Crystal record: LiReO4 (Fd-3m)

This crystal was built from AgReO4 (I41/a) by replacing Ag by Li.

PBE: plane-wave DFT, gave the structure
PBEsol0: hybrid DFT, at the PBE geometry
SevenNet-l3i5: machine-learned potential, relaxed for itself

Computing times, on virtual CPUs of a shared Intel Xeon (Granite Rapids) server
Method | k-points | One run
PBE | 6×6×6 | 37 s on 1 CPU
r2SCAN | 6×6×6 | 34 s on 1 CPU
PBEsol0 | 4×4×4 | 2.6 min on 2 CPUs
SevenNet-l3i5 | n/a | under 1 s on 1 CPU
One run is the wall time to compute the 12-atom cell from scratch, at fixed geometry with those k-points, plus any analysis of its bands, orbitals and charges, which differs between methods.

The cell's proportions changed by 47% as it relaxed. Spin-orbit coupling is left out of the properties listed below, though the crystal holds Re.

The crystal is cubic (Fd-3m). Its primitive cell in POSCAR format:
LiReO4
1.0
-3.1183 3.1183 -4.4098
3.1183 -3.1183 -4.4098
-3.1183 -3.1183 4.4098
O Li Re
8 2 2
Direct
0.1141 0.3422 0.2281
0.0922 0.3641 0.7281
0.6359 0.3641 0.2719
0.1141 0.8859 0.7719
0.6359 0.3641 0.7281
0.1141 0.8859 0.2281
0.6578 0.8859 0.7719
0.6359 0.9078 0.2719
0.25 0.75 0.5
0.5 0.5 0
0 0 0
0.75 0.25 0.5

Li has 4 O at 2.08 Å; Re has 4 O at 1.74 Å.

Property | PBE | PBEsol0 | SevenNet-l3i5
Band gap (eV) | 4.15 | 6.28 | n/a
Formation energy (eV/atom) | −1.852 | n/a | −1.779
Volume per atom (Å³) | 14.29 | n/a | 14.45
Bulk modulus (GPa) | 34 | n/a | 37
Harmonic-mean hole mass (m_e) | 2.90 | n/a | n/a
Shear modulus (GPa) | 10 | n/a | 9

In PBE the gap is nearly direct; the valence edge is mainly O p; the conduction edge is mainly Re d and O p.

At 0 K, PBE finds no imaginary vibration at the zone centre.